Relaxed structures: Ga3Al2N3P2

In Ga3Al2N3P2, every P atom was replaced by As or Sb. Each began in the structure of Ga3Al2N3P2, and the atoms and the lattice relaxed within its symmetry.

Ga3Al2N3As2 (Cm), relaxed in PBEsol (VASP):
{"group": "Cm", "cell": {"a": 18.035, "b": 3.463, "c": 4.917, "beta": 105.26}, "sites": [["Al", "2a", 0.0799, 0.5, 0.5272], ["Al", "2a", 0.4009, 0, 0.4812], ["As", "2a", 0.19, 0.5, 0.9363], ["As", "2a", 0.4086, 0.5, 0.1592], ["Ga", "2a", 0.0185, 0, 0.9705], ["Ga", "2a", 0.2011, 0, 0.27], ["Ga", "2a", 0.3003, 0.5, 0.7657], ["N", "2a", 0.003, 0.5, 0.7364], ["N", "2a", 0.0957, 0, 0.3474], ["N", "2a", 0.3021, 0, 0.5561]]}

Ga3Al2N3Sb2 (Cm), relaxed in PBEsol (VASP):
{"group": "Cm", "cell": {"a": 20.802, "b": 3.211, "c": 5.234, "beta": 99.37}, "sites": [["Al", "2a", 0.0678, 0.5, 0.4939], ["Al", "2a", 0.4235, 0, 0.5732], ["Ga", "2a", 0.0145, 0, 0.9751], ["Ga", "2a", 0.1754, 0, 0.31], ["Ga", "2a", 0.3059, 0.5, 0.7294], ["N", "2a", 0.012, 0.5, 0.7481], ["N", "2a", 0.0734, 0, 0.3053], ["N", "2a", 0.3386, 0, 0.6222], ["Sb", "2a", 0.1866, 0.5, 0.8341], ["Sb", "2a", 0.4024, 0.5, 0.1587]]}

Ga3Al2N3As2 (Cm), held on the lattice of Ga3Al2N3P2, relaxed in r2SCAN (VASP):
{"group": "Cm", "cell": {"a": 17.779, "b": 3.426, "c": 4.829, "beta": 105.2}, "sites": [["Al", "2a", 0.0803, 0.5, 0.5284], ["Al", "2a", 0.4009, 0, 0.4784], ["As", "2a", 0.1898, 0.5, 0.9362], ["As", "2a", 0.4084, 0.5, 0.1598], ["Ga", "2a", 0.018, 0, 0.9703], ["Ga", "2a", 0.2012, 0, 0.269], ["Ga", "2a", 0.3003, 0.5, 0.7667], ["N", "2a", 0.0028, 0.5, 0.7356], ["N", "2a", 0.0957, 0, 0.3502], ["N", "2a", 0.3026, 0, 0.5555]]}

Ga3Al2N3As2 (Cm), held on the lattice of Ga3Al2N3P2, relaxed in PBEsol (VASP):
{"group": "Cm", "cell": {"a": 17.762, "b": 3.418, "c": 4.825, "beta": 105.27}, "sites": [["Al", "2a", 0.0792, 0.5, 0.5227], ["Al", "2a", 0.4007, 0, 0.4832], ["As", "2a", 0.1891, 0.5, 0.9347], ["As", "2a", 0.4095, 0.5, 0.1599], ["Ga", "2a", 0.0193, 0, 0.9674], ["Ga", "2a", 0.2012, 0, 0.2719], ["Ga", "2a", 0.3002, 0.5, 0.7676], ["N", "2a", 0.0033, 0.5, 0.7377], ["N", "2a", 0.0957, 0, 0.3477], ["N", "2a", 0.3019, 0, 0.5572]]}
